Relaxed structures: ZnSn2GeO4

Hydrostatic pressure was applied to ZnSn2GeO4. The atoms and the lattice relaxed at each pressure.

ZnSn2GeO4 (Cm), at 2 GPa, relaxed in rev-vdW-DF2 (VASP):
{"group": "Cm", "cell": {"a": 4.917, "b": 4.482, "c": 10.788, "beta": 100.68}, "sites": [["Ge", "2a", 0.1885, 0, 0.772], ["O", "2a", 0.0553, 0, 0.4492], ["O", "2a", 0.3272, 0.5, 0.8258], ["O", "2a", 0.3589, 0, 0.9603], ["O", "2a", 0.4723, 0, 0.2898], ["Sn", "2a", 0.0022, 0.5, 0.4953], ["Sn", "2a", 0.3095, 0.5, 0.0188], ["Zn", "2a", 0.3691, 0.5, 0.2719]]}

ZnSn2GeO4 (Cm), at 4 GPa, relaxed in rev-vdW-DF2 (VASP):
{"group": "Cm", "cell": {"a": 4.847, "b": 4.457, "c": 10.674, "beta": 100.85}, "sites": [["Ge", "2a", 0.1872, 0, 0.7686], ["O", "2a", 0.0532, 0, 0.4515], ["O", "2a", 0.322, 0.5, 0.8239], ["O", "2a", 0.3569, 0, 0.9601], ["O", "2a", 0.4698, 0, 0.2905], ["Sn", "2a", 0.0071, 0.5, 0.4983], ["Sn", "2a", 0.3144, 0.5, 0.0191], ["Zn", "2a", 0.3724, 0.5, 0.2712]]}

ZnSn2GeO4 (Cm), at 8 GPa, relaxed in rev-vdW-DF2 (VASP):
{"group": "Cm", "cell": {"a": 4.646, "b": 4.441, "c": 10.561, "beta": 100.63}, "sites": [["Ge", "2a", 0.3653, 0, 0.2363], ["O", "2a", 0.1384, 0.5, 0.5459], ["O", "2a", 0.1962, 0, 0.7085], ["O", "2a", 0.3585, 0, 0.0385], ["O", "2a", 0.4365, 0.5, 0.1776], ["Sn", "2a", 0.0726, 0, 0.499], ["Sn", "2a", 0.2934, 0.5, 0.9799], ["Zn", "2a", 0.1391, 0.5, 0.7313]]}
